Relaxed structures: Sr2CaMoO6

In Sr2CaMoO6, one Sr atom in 8 was replaced by K or Lu. All runs used one cell of 40 atoms, in which the atoms and the lattice relaxed.

Sr2CaMoO6 (P21/c), relaxed in r2SCAN:
{"group": "P2_1/c", "cell": {"a": 5.749, "b": 5.87, "c": 9.979, "beta": 124.98}, "sites": [["Ca", "2a", 0, 0, 0], ["Mo", "2d", 0.5, 0, 0.5], ["O", "4e", 0.191, 0.0268, 0.2733], ["O", "4e", 0.2715, 0.687, 0.0401], ["O", "4e", 0.3644, 0.2321, 0.0475], ["Sr", "4e", 0.2584, 0.0439, 0.7487]]}

Sr2CaMoO6 (P21/c), relaxed in PBEsol:
{"group": "P2_1/c", "cell": {"a": 5.708, "b": 5.852, "c": 9.915, "beta": 124.94}, "sites": [["Ca", "2a", 0, 0, 0], ["Mo", "2d", 0.5, 0, 0.5], ["O", "4e", 0.187, 0.0292, 0.2729], ["O", "4e", 0.271, 0.6866, 0.0414], ["O", "4e", 0.3676, 0.231, 0.0501], ["Sr", "4e", 0.2591, 0.0466, 0.7482]]}

K substituting for Sr in Sr2CaMoO6 (P21/c), 1 in 8, spin-polarized, relaxed in r2SCAN:
40
Lattice="5.8092 5.8838 0.0363 -5.7836 5.8588 0.0164 -5.7549 0.0242 8.1653" pbc="T T T"
Ca 0.003 5.793 0.084
O 1.313 7.664 0.244
O 1.456 1.806 0.267
O -3.994 4.513 0.328
O 1.935 4.558 0.363
O -2.68 2.744 1.864
O -2.378 8.65 1.883
K -0.007 3.022 2.037
Sr -3.019 6.149 1.995
Sr 0.099 9.069 2.011
Sr 2.945 6.092 2.081
O -6.166 5.749 2.201
O -0.47 5.907 2.319
O -4.222 4.716 3.745
O 1.534 4.859 3.819
O -4.606 7.336 3.883
O 1.127 7.507 3.943
Ca -2.815 2.965 4.12
Mo -5.741 5.841 4.074
Mo -0.074 5.798 4.108
Ca -2.889 8.829 4.097
O -6.879 4.294 4.371
O -7.261 6.99 4.384
O -1.5 6.989 4.521
O -1.018 4.348 4.685
O 0.678 6.311 5.879
O -5.393 5.822 5.985
Sr -5.784 2.85 6.11
Sr -8.522 5.636 6.128
Sr -2.905 5.715 6.209
O -3.278 3.182 6.323
Sr -5.791 8.432 6.254
O -3.344 8.97 6.331
O -7.517 7.256 7.799
O -7.171 4.064 7.868
O -1.775 7.285 7.856
O -7.006 9.917 7.889
Ca 0.066 5.941 8.119
Mo -2.83 2.985 8.174
Mo -2.873 8.83 8.192

K substituting for Sr in Sr2CaMoO6 (P21/c), 1 in 8, spin-polarized, relaxed in PBEsol:
40
Lattice="5.7304 5.8522 0.0162 -5.7316 5.8533 0.0104 -5.6999 0.0191 8.1448" pbc="T T T"
Mo 2.873 2.948 0.01
Ca -0.008 5.786 0.041
O 1.277 7.654 0.25
O 1.415 1.785 0.267
O -3.935 4.516 0.379
O 1.907 4.541 0.351
O -2.561 2.761 1.83
O -2.365 8.613 1.862
Sr -2.934 6.131 2.044
Sr 0.097 9.007 2.02
K 0.021 3.098 2.055
Sr 2.806 6.136 2.073
O -6.22 5.675 2.235
O -0.468 5.818 2.276
O -4.187 4.716 3.709
O 1.582 4.852 3.826
O -4.585 7.327 3.791
O 1.081 7.483 3.763
Ca -2.819 2.95 4.078
Mo -5.707 5.83 4.073
Mo -0.001 5.859 4.097
Ca -2.874 8.809 4.078
O -7.219 6.976 4.4
O -6.792 4.281 4.469
O -1.512 7.009 4.465
O -1.037 4.356 4.567
O -5.266 5.897 5.953
O 0.52 6.11 5.962
Sr -5.74 2.705 6.087
Sr -8.525 5.623 6.108
Sr -2.8 5.639 6.123
Sr -5.787 8.457 6.171
O -3.277 3.126 6.29
O -3.382 8.961 6.293
O -7.085 4.048 7.764
O -7.462 7.224 7.755
O -1.792 7.241 7.786
O -6.961 9.861 7.837
Mo -2.857 8.804 8.136
Ca 0.022 5.877 8.156

Lu substituting for Sr in Sr2CaMoO6 (P21/c), 1 in 8, spin-polarized, relaxed in r2SCAN:
40
Lattice="5.7016 5.8606 -0.0024 -5.7129 5.8715 -0.0195 -5.6682 -0.0098 8.1181" pbc="T T T"
Mo -2.78 2.922 0.002
Mo 2.83 2.941 0.021
Ca -5.696 5.889 -0.01
O -3.878 4.466 0.438
O 1.16 1.927 0.472
O 1.686 4.472 0.519
O 1.42 7.683 0.49
O -1.988 2.77 1.83
O -2.377 8.65 1.847
Lu 0.196 3.298 1.978
Sr 2.83 6.109 2.043
Sr -2.92 6.15 2.016
Sr 0.04 9.082 2.028
O -0.519 5.508 2.169
O -6.164 5.665 2.198
O -4.823 7.613 3.49
O 1.464 4.619 3.58
O 1.068 7.364 3.598
O -4.13 4.833 3.766
Ca -2.822 2.929 4
Mo -0.006 5.823 4.032
Mo -5.731 5.899 4.032
Ca -2.871 8.773 4.05
O -1.534 6.942 4.3
O -7.303 6.929 4.38
O -6.743 4.306 4.451
O -1.073 4.279 4.49
O 0.533 5.948 5.866
O -5.175 6.161 5.863
Sr -2.776 5.572 6.031
Sr -5.753 2.636 6.079
Sr -8.438 5.564 6.088
Sr -5.756 8.598 6.061
O -3.336 3.056 6.296
O -3.294 8.928 6.285
O -1.756 7.198 7.634
O -6.948 4.054 7.731
O -7.552 7.196 7.754
O -7.046 9.938 7.805
Ca -5.66 5.907 8.105

Lu substituting for Sr in Sr2CaMoO6 (P21/c), 1 in 8, spin-polarized, relaxed in PBEsol (doubtful):
40
Lattice="5.6634 5.8339 -0.0027 -5.6748 5.845 -0.0225 -5.6284 -0.012 8.0787" pbc="T T T"
Mo -2.763 2.91 0.003
Mo 2.814 2.927 0.021
Ca -5.656 5.863 -0.012
Ca 0.008 5.888 -0.013
O -3.856 4.453 0.442
O 1.154 1.922 0.467
O 1.676 4.45 0.522
O 1.4 7.648 0.489
O -1.97 2.751 1.827
O -2.344 8.591 1.84
Lu 0.196 3.288 1.973
Sr -2.899 6.122 2.009
Sr 2.805 6.09 2.037
Sr 0.047 9.045 2.019
O -0.525 5.477 2.148
O -6.137 5.63 2.176
O -4.787 7.582 3.467
O 1.467 4.598 3.557
O 1.064 7.341 3.573
O -4.094 4.813 3.739
Ca -2.802 2.917 3.982
Mo 0 5.795 4.01
Mo -5.691 5.872 4.009
Ca -2.847 8.731 4.028
O -1.53 6.905 4.288
O -6.692 4.277 4.436
O -7.263 6.897 4.361
O -1.067 4.252 4.476
O 0.542 5.932 5.844
O -5.136 6.141 5.842
Sr -5.714 2.614 6.049
Sr -2.757 5.546 5.992
Sr -5.715 8.552 6.021
Sr -8.378 5.526 6.052
O -3.287 8.895 6.248
O -3.32 3.061 6.256
O -1.742 7.156 7.591
O -6.89 4.033 7.684
O -7.514 7.154 7.714
O -6.999 9.884 7.749
